Relaxed structures: Fe3Ga

Shear strain was applied to Fe3Ga between [001] and [110]. The strain is the decrease of the right angle between them, in hundredths of a radian. Only the atoms relaxed in the strained cells.

Fe3Ga (Fm-3m), +2.25% shear strain between [001] and [110], spin-polarized, relaxed in r2SCAN:
{"group": "C2/m", "cell": {"a": 7.021, "b": 4.097, "c": 4.097, "beta": 124.4}, "sites": [["Fe", "2a", 0, 0, 0], ["Fe", "4i", 0.25, 0.5, 0.2499], ["Ga", "2d", 0, 0.5, 0.5]]}

Fe3Ga (Fm-3m), +2.25% shear strain between [001] and [110], spin-polarized, relaxed in PBEsol:
{"group": "C2/m", "cell": {"a": 6.866, "b": 4.007, "c": 4.007, "beta": 124.4}, "sites": [["Fe", "2a", 0, 0, 0], ["Fe", "4i", 0.25, 0.5, 0.2492], ["Ga", "2d", 0, 0.5, 0.5]]}

Fe3Ga (Fm-3m), +4.5% shear strain between [001] and [110], spin-polarized, relaxed in r2SCAN:
{"group": "C2/m", "cell": {"a": 6.946, "b": 4.097, "c": 4.098, "beta": 123.54}, "sites": [["Fe", "2a", 0, 0, 0], ["Fe", "4i", 0.2499, 0.5, 0.249], ["Ga", "2d", 0, 0.5, 0.5]]}

Fe3Ga (Fm-3m), +4.5% shear strain between [001] and [110], spin-polarized, relaxed in PBEsol:
{"group": "C2/m", "cell": {"a": 6.793, "b": 4.007, "c": 4.008, "beta": 123.54}, "sites": [["Fe", "2a", 0, 0, 0], ["Fe", "4i", 0.2499, 0.5, 0.2483], ["Ga", "2d", 0, 0.5, 0.5]]}

Fe3Ga (Fm-3m), +6.75% shear strain between [001] and [110], spin-polarized, relaxed in r2SCAN:
{"group": "C2/m", "cell": {"a": 6.871, "b": 4.097, "c": 4.099, "beta": 122.67}, "sites": [["Fe", "2a", 0, 0, 0], ["Fe", "4i", 0.2499, 0.5, 0.248], ["Ga", "2d", 0, 0.5, 0.5]]}

Fe3Ga (Fm-3m), +6.75% shear strain between [001] and [110], spin-polarized, relaxed in PBEsol:
{"group": "C2/m", "cell": {"a": 6.72, "b": 4.007, "c": 4.009, "beta": 122.67}, "sites": [["Fe", "2a", 0, 0, 0], ["Fe", "4i", 0.2497, 0.5, 0.2474], ["Ga", "2d", 0, 0.5, 0.5]]}

Fe3Ga (Fm-3m), +6.75% shear strain between [001] and [110], spin-polarized, relaxed in r2SCAN+rVV10:
{"group": "C2/m", "cell": {"a": 6.847, "b": 4.082, "c": 4.085, "beta": 122.67}, "sites": [["Fe", "2a", 0, 0, 0], ["Fe", "4i", 0.2499, 0.5, 0.2481], ["Ga", "2d", 0, 0.5, 0.5]]}

Fe3Ga (Fm-3m), +6.75% shear strain between [001] and [110], spin-polarized, relaxed in HSE06:
{"group": "C2/m", "cell": {"a": 7.005, "b": 4.177, "c": 4.18, "beta": 122.67}, "sites": [["Fe", "2a", 0, 0, 0], ["Fe", "4i", 0.2475, 0.5, 0.2455], ["Ga", "2d", 0, 0.5, 0.5]]}
